Relaxed structures: ZrSnPtSe6

In ZrSnPtSe6, every Se atom was replaced by S or Te. Each began in the structure of ZrSnPtSe6, and the atoms and the lattice relaxed within its symmetry.

ZrSnPtSe6 (Cm), relaxed in optPBE-vdW (VASP):
{"group": "Cm", "cell": {"a": 19.207, "b": 3.834, "c": 6.25, "beta": 90.37}, "sites": [["Pt", "2a", 0.3408, 0, 0.0065], ["Se", "2a", 0.0488, 0.5, 0.2441], ["Se", "2a", 0.111, 0, 0.7447], ["Se", "2a", 0.2339, 0, 0.2501], ["Se", "2a", 0.2898, 0.5, 0.7839], ["Se", "2a", 0.3827, 0.5, 0.2595], ["Se", "2a", 0.4421, 0, 0.7191], ["Sn", "2a", 0.1654, 0.5, 0.0041], ["Zr", "2a", 0.4855, 0.5, 0.988]]}

ZrSnPtSe6 (Cm), relaxed in vdW-DF-C09 (SIESTA):
{"group": "Cm", "cell": {"a": 18.925, "b": 3.798, "c": 6.007, "beta": 90.72}, "sites": [["Pt", "2a", 0.342, 0, 0.0062], ["Se", "2a", 0.0478, 0.5, 0.2522], ["Se", "2a", 0.1102, 0, 0.7357], ["Se", "2a", 0.2346, 0, 0.2649], ["Se", "2a", 0.289, 0.5, 0.7736], ["Se", "2a", 0.3837, 0.5, 0.2719], ["Se", "2a", 0.4424, 0, 0.7033], ["Sn", "2a", 0.1658, 0.5, 0.0073], ["Zr", "2a", 0.4845, 0.5, 0.9849]]}

ZrSnPtS6 (Cm), relaxed in r2SCAN+D3(BJ) (our DFT code):
{"group": "Cm", "cell": {"a": 18.276, "b": 3.625, "c": 5.81, "beta": 90.73}, "sites": [["Pt", "2a", 0.3377, 0, 0.0055], ["S", "2a", 0.0521, 0.5, 0.2444], ["S", "2a", 0.1127, 0, 0.7479], ["S", "2a", 0.233, 0, 0.2438], ["S", "2a", 0.2877, 0.5, 0.7854], ["S", "2a", 0.3821, 0.5, 0.2504], ["S", "2a", 0.4395, 0, 0.7289], ["Sn", "2a", 0.166, 0.5, 0.0036], ["Zr", "2a", 0.4892, 0.5, 0.9899]]}

ZrSnPtS6 (Cm), relaxed in optPBE-vdW (VASP):
{"group": "Cm", "cell": {"a": 18.497, "b": 3.67, "c": 5.95, "beta": 90.64}, "sites": [["Pt", "2a", 0.3384, 0, 0.0061], ["S", "2a", 0.051, 0.5, 0.2404], ["S", "2a", 0.1116, 0, 0.7498], ["S", "2a", 0.2333, 0, 0.2415], ["S", "2a", 0.2887, 0.5, 0.7872], ["S", "2a", 0.3824, 0.5, 0.2501], ["S", "2a", 0.4407, 0, 0.7318], ["Sn", "2a", 0.1656, 0.5, 0.0021], ["Zr", "2a", 0.4883, 0.5, 0.9909]]}

ZrSnPtS6 (Cm), relaxed in HSE06+D3(BJ) (our DFT code):
{"group": "Cm", "cell": {"a": 18.006, "b": 3.587, "c": 5.599, "beta": 90.85}, "sites": [["Pt", "2a", 0.3384, 0, 0.0051], ["S", "2a", 0.0513, 0.5, 0.2527], ["S", "2a", 0.113, 0, 0.741], ["S", "2a", 0.2337, 0, 0.2535], ["S", "2a", 0.2874, 0.5, 0.7798], ["S", "2a", 0.3823, 0.5, 0.2585], ["S", "2a", 0.4395, 0, 0.7156], ["Sn", "2a", 0.1659, 0.5, 0.0068], ["Zr", "2a", 0.4885, 0.5, 0.987]]}

ZrSnPtS6 (Cm), relaxed in vdW-DF-C09 (SIESTA):
{"group": "Cm", "cell": {"a": 18.18, "b": 3.635, "c": 5.613, "beta": 90.95}, "sites": [["Pt", "2a", 0.34, 0, 0.0056], ["S", "2a", 0.0487, 0.5, 0.2537], ["S", "2a", 0.1111, 0, 0.7359], ["S", "2a", 0.2353, 0, 0.2634], ["S", "2a", 0.2885, 0.5, 0.7746], ["S", "2a", 0.3834, 0.5, 0.2663], ["S", "2a", 0.4405, 0, 0.7072], ["Sn", "2a", 0.1659, 0.5, 0.0084], ["Zr", "2a", 0.4868, 0.5, 0.9848]]}

ZrSnPtTe6 (Cm), relaxed in r2SCAN+D3(BJ) (our DFT code):
{"group": "Cm", "cell": {"a": 20.234, "b": 4.044, "c": 6.54, "beta": 90.01}, "sites": [["Pt", "2a", 0.3424, 0, 0.0058], ["Sn", "2a", 0.1667, 0.5, 0.011], ["Te", "2a", 0.0473, 0.5, 0.2481], ["Te", "2a", 0.1118, 0, 0.7414], ["Te", "2a", 0.2357, 0, 0.2635], ["Te", "2a", 0.2901, 0.5, 0.7844], ["Te", "2a", 0.3817, 0.5, 0.2634], ["Te", "2a", 0.441, 0, 0.7017], ["Zr", "2a", 0.4834, 0.5, 0.9809]]}

ZrSnPtTe6 (Cm), relaxed in rVV10 (our DFT code):
{"group": "Cm", "cell": {"a": 20.878, "b": 4.114, "c": 6.406, "beta": 90.89}, "sites": [["Pt", "2a", 0.3423, 0, 0.9936], ["Sn", "2a", 0.1675, 0.5, 0.9865], ["Te", "2a", 0.0446, 0.5, 0.7486], ["Te", "2a", 0.1108, 0, 0.268], ["Te", "2a", 0.2359, 0, 0.7163], ["Te", "2a", 0.2913, 0.5, 0.2245], ["Te", "2a", 0.3815, 0.5, 0.73], ["Te", "2a", 0.443, 0, 0.3103], ["Zr", "2a", 0.4832, 0.5, 0.0222]]}

ZrSnPtTe6 (Cm), relaxed in optPBE-vdW (VASP):
{"group": "Cm", "cell": {"a": 20.623, "b": 4.095, "c": 6.603, "beta": 90.66}, "sites": [["Pt", "2a", 0.3434, 0, 0.9933], ["Sn", "2a", 0.167, 0.5, 0.988], ["Te", "2a", 0.0446, 0.5, 0.7547], ["Te", "2a", 0.1104, 0, 0.2592], ["Te", "2a", 0.2361, 0, 0.7305], ["Te", "2a", 0.292, 0.5, 0.2171], ["Te", "2a", 0.3816, 0.5, 0.7343], ["Te", "2a", 0.4426, 0, 0.3019], ["Zr", "2a", 0.4822, 0.5, 0.021]]}

ZrSnPtTe6 (Cm), relaxed in HSE06+D3(BJ) (our DFT code):
{"group": "Cm", "cell": {"a": 19.768, "b": 3.984, "c": 6.178, "beta": 90.19}, "sites": [["Pt", "2a", 0.3444, 0, 0.0036], ["Sn", "2a", 0.1671, 0.5, 0.0162], ["Te", "2a", 0.0459, 0.5, 0.258], ["Te", "2a", 0.1116, 0, 0.7309], ["Te", "2a", 0.2372, 0, 0.284], ["Te", "2a", 0.2897, 0.5, 0.774], ["Te", "2a", 0.381, 0.5, 0.2779], ["Te", "2a", 0.4421, 0, 0.6785], ["Zr", "2a", 0.481, 0.5, 0.9771]]}

ZrSnPtTe6 (Cm), relaxed in vdW-DF-C09 (SIESTA):
{"group": "Cm", "cell": {"a": 20.285, "b": 4.052, "c": 6.34, "beta": 90.31}, "sites": [["Pt", "2a", 0.3449, 0, 0.9947], ["Sn", "2a", 0.168, 0.5, 0.9851], ["Te", "2a", 0.044, 0.5, 0.748], ["Te", "2a", 0.1097, 0, 0.2675], ["Te", "2a", 0.2366, 0, 0.7134], ["Te", "2a", 0.2913, 0.5, 0.2284], ["Te", "2a", 0.3811, 0.5, 0.7228], ["Te", "2a", 0.4436, 0, 0.3177], ["Zr", "2a", 0.4806, 0.5, 0.0224]]}

ZrSnPtS6 (Cm), held on the lattice of ZrSnPtSe6, relaxed in r2SCAN+D3(BJ) (our DFT code):
{"group": "Cm", "cell": {"a": 18.94, "b": 3.777, "c": 6.1, "beta": 90.57}, "sites": [["Pt", "2a", 0.3343, 0, 0.0033], ["S", "2a", 0.0537, 0.5, 0.23], ["S", "2a", 0.1124, 0, 0.7648], ["S", "2a", 0.2317, 0, 0.2228], ["S", "2a", 0.2875, 0.5, 0.7988], ["S", "2a", 0.3806, 0.5, 0.2212], ["S", "2a", 0.4391, 0, 0.7633], ["Sn", "2a", 0.1669, 0.5, 0.001], ["Zr", "2a", 0.4937, 0.5, 0.995]]}

ZrSnPtS6 (Cm), held on the lattice of ZrSnPtSe6, relaxed in rVV10 (our DFT code):
{"group": "Cm", "cell": {"a": 19.319, "b": 3.855, "c": 6.035, "beta": 90.4}, "sites": [["Pt", "2a", 0.3346, 0, 0.0033], ["S", "2a", 0.0518, 0.5, 0.2339], ["S", "2a", 0.1113, 0, 0.7595], ["S", "2a", 0.2324, 0, 0.2303], ["S", "2a", 0.2883, 0.5, 0.7925], ["S", "2a", 0.3814, 0.5, 0.2273], ["S", "2a", 0.4403, 0, 0.7572], ["Sn", "2a", 0.1666, 0.5, 0.0013], ["Zr", "2a", 0.4932, 0.5, 0.9947]]}

ZrSnPtS6 (Cm), held on the lattice of ZrSnPtSe6, relaxed in optPBE-vdW (VASP):
{"group": "Cm", "cell": {"a": 19.206, "b": 3.835, "c": 6.248, "beta": 90.39}, "sites": [["Pt", "2a", 0.3349, 0, 0.0035], ["S", "2a", 0.0522, 0.5, 0.226], ["S", "2a", 0.1113, 0, 0.7673], ["S", "2a", 0.2322, 0, 0.2205], ["S", "2a", 0.2887, 0.5, 0.8007], ["S", "2a", 0.3809, 0.5, 0.2198], ["S", "2a", 0.4403, 0, 0.7662], ["Sn", "2a", 0.1666, 0.5, 0.0002], ["Zr", "2a", 0.493, 0.5, 0.9957]]}

ZrSnPtS6 (Cm), held on the lattice of ZrSnPtSe6, relaxed in HSE06+D3(BJ) (our DFT code):
{"group": "Cm", "cell": {"a": 18.596, "b": 3.733, "c": 5.846, "beta": 90.77}, "sites": [["Pt", "2a", 0.3357, 0, 0.0045], ["S", "2a", 0.0528, 0.5, 0.2379], ["S", "2a", 0.1129, 0, 0.7563], ["S", "2a", 0.2325, 0, 0.2343], ["S", "2a", 0.2877, 0.5, 0.7933], ["S", "2a", 0.381, 0.5, 0.2342], ["S", "2a", 0.4389, 0, 0.745], ["Sn", "2a", 0.1667, 0.5, 0.0037], ["Zr", "2a", 0.4918, 0.5, 0.9908]]}

ZrSnPtS6 (Cm), held on the lattice of ZrSnPtSe6, relaxed in vdW-DF-C09 (SIESTA):
{"group": "Cm", "cell": {"a": 18.92, "b": 3.799, "c": 6.005, "beta": 90.77}, "sites": [["Pt", "2a", 0.3368, 0, 0.0048], ["S", "2a", 0.0504, 0.5, 0.2336], ["S", "2a", 0.1105, 0, 0.7575], ["S", "2a", 0.2338, 0, 0.2332], ["S", "2a", 0.2897, 0.5, 0.7931], ["S", "2a", 0.3816, 0.5, 0.2348], ["S", "2a", 0.44, 0, 0.7483], ["Sn", "2a", 0.1666, 0.5, 0.0019], ["Zr", "2a", 0.4905, 0.5, 0.9927]]}
